Relaxed structures: ZrTiO4

In ZrTiO4, one Ti atom in 5 was replaced by In or Sb. All runs used one cell of 30 atoms, in which the atoms and the lattice relaxed.

In substituting for Ti in ZrTiO4 (I-4m2), 1 in 5, spin-polarized, relaxed in PBE (VASP):
{"group": "I-4", "cell": {"a": 8.843, "c": 10.385}, "sites": [["In", "2a", 0, 0, 0], ["O", "4e", 0, 0, 0.209], ["O", "4f", 0, 0.5, 0.5353], ["O", "8g", 0.0934, 0.303, 0.3047], ["O", "8g", 0.1002, 0.8048, 0.4667], ["O", "8g", 0.1086, 0.3073, 0.6906], ["O", "8g", 0.1115, 0.7902, 0.0449], ["Ti", "8g", 0.1015, 0.3032, 0.4971], ["Zr", "2d", 0, 0.5, 0.75], ["Zr", "8g", 0.1041, 0.7988, 0.2533]]}

Sb substituting for Ti in ZrTiO4 (I-4m2), 1 in 5, spin-polarized, relaxed in PBE (VASP):
{"group": "I-4", "cell": {"a": 8.814, "c": 10.423}, "sites": [["O", "4e", 0, 0, 0.2034], ["O", "4f", 0, 0.5, 0.5372], ["O", "8g", 0.0964, 0.3011, 0.3057], ["O", "8g", 0.1003, 0.8003, 0.463], ["O", "8g", 0.1033, 0.3042, 0.6908], ["O", "8g", 0.1051, 0.7934, 0.0452], ["Sb", "2a", 0, 0, 0], ["Ti", "8g", 0.0944, 0.3006, 0.4989], ["Zr", "2d", 0, 0.5, 0.75], ["Zr", "8g", 0.1041, 0.7968, 0.2544]]}
